Relaxed structures: Ge3Si3N8

In Ge3Si3N8, one N atom in 16 (next to 3 Si) was replaced by C or O. All runs used one cell of 28 atoms, in which the atoms and the lattice relaxed.

C substituting for N (next to 3 Si) in Ge3Si3N8 (P-6), 1 in 16, spin-polarized, relaxed in PBE (GPAW):
{"group": "P-6", "cell": {"a": 7.979, "c": 6.045}, "sites": [["C", "1a", 0, 0, 0], ["Ge", "6l", 0.0662, 0.5613, 0.251], ["N", "1b", 0, 0, 0.5], ["N", "2h", "1/3", "2/3", 0.2491], ["N", "3j", 0.3809, 0.3556, 0], ["N", "3k", 0.3636, 0.3498, 0.5], ["N", "6l", 0.3247, 0.0318, 0.2525], ["Si", "3j", 0.2636, 0.1026, 0], ["Si", "3k", 0.254, 0.0971, 0.5]]}

O substituting for N (next to 3 Si) in Ge3Si3N8 (P-6), 1 in 16, spin-polarized, relaxed in PBE (GPAW):
{"group": "P-6", "cell": {"a": 7.985, "c": 6.064}, "sites": [["Ge", "6l", 0.0666, 0.5619, 0.2507], ["N", "1b", 0, 0, 0.5], ["N", "2h", "1/3", "2/3", 0.2498], ["N", "3j", 0.365, 0.349, 0], ["N", "3k", 0.3704, 0.3498, 0.5], ["N", "6l", 0.3173, 0.0283, 0.2494], ["O", "1a", 0, 0, 0], ["Si", "3j", 0.2628, 0.1008, 0], ["Si", "3k", 0.2525, 0.0982, 0.5]]}
